Monoclinic Cs4Li4SeS3 from first principles

This crystal was built from CsCuSe (Cmcm) by replacing Cu by Li, then replacing 75% of the Se by S in an ordered pattern.

Method
We optimised the atoms and lattice with plane-wave HSE06 in VASP, keeping the symmetry. For comparison we relaxed it with r2SCAN (VASP) and the machine-learned potential PET-MAD-S 1.6.

Computing times, on virtual CPUs of a shared Intel Xeon server
Method | k-points | One run
HSE06 (VASP) | 2×2×2 | 5.1 min on 4 CPUs
r2SCAN (VASP) | 3×3×3 | 4.5 min on 2 CPUs
MGGAC (VASP) | 3×3×3 | 5.9 min on 1 CPU
PET-MAD-S 1.6 | n/a | under 1 s on 1 CPU
One run is the wall time to compute the 12-atom cell from scratch, at fixed geometry with those k-points, plus any analysis of its bands, orbitals and charges, which differs between methods. Semilocal runs correct the energies, forces and stresses of HSE06 (VASP) for a coarse k-mesh, and a single run's time leaves them out.

A machine-learned potential finds that this structure, once disturbed, distorts and gains at least 124 meV per atom. The formation energy's elemental references include the S8 molecule. The HSE06 k-mesh is coarse, which can put its gap about 0.05 eV off.

Properties
Property | HSE06 | r2SCAN | PET-MAD-S 1.6
Band gap (eV) | 3.06 | 2.60 | n/a
Formation energy (eV/atom) | −1.131 | −1.225 | −1.234
Volume per atom (Å³) | 36.41 | 36.22 | 36.13
Harmonic-mean electron mass (m_e) | n/a | 0.372 | n/a
Harmonic-mean hole mass (m_e) | n/a | 1.47 | n/a

In HSE06 the gap is direct in this ordered cell; the valence edge is mainly S p and Se p; the conduction edge is mainly S s and Cs s.

Stability
At 0 K, PET-MAD-S 1.6 finds it unstable, with imaginary vibration at the zone centre (down to 38i cm⁻¹).

Structure
The crystal is monoclinic (Cm). Its primitive cell in extended XYZ format, in Å:
12
Lattice="5.2746 -0.0005 5.2936 -5.2746 0.0005 5.2936 2.6376 -7.8238 0" pbc="T T T"
Li 5.222 -0.02 5.288
Li 2.69 -7.746 5.327
Li 2.69 -7.746 2.614
Li -0.053 -0.02 7.946
S 2.628 -6.014 1.259
S 2.628 -6.014 6.682
S -0.009 -1.8 9.264
Se 0.02 -1.819 3.97
Cs -2.634 -2.556 6.603
Cs 2.64 -2.557 6.631
Cs 5.3 -5.241 3.97
Cs -0.021 -5.408 3.97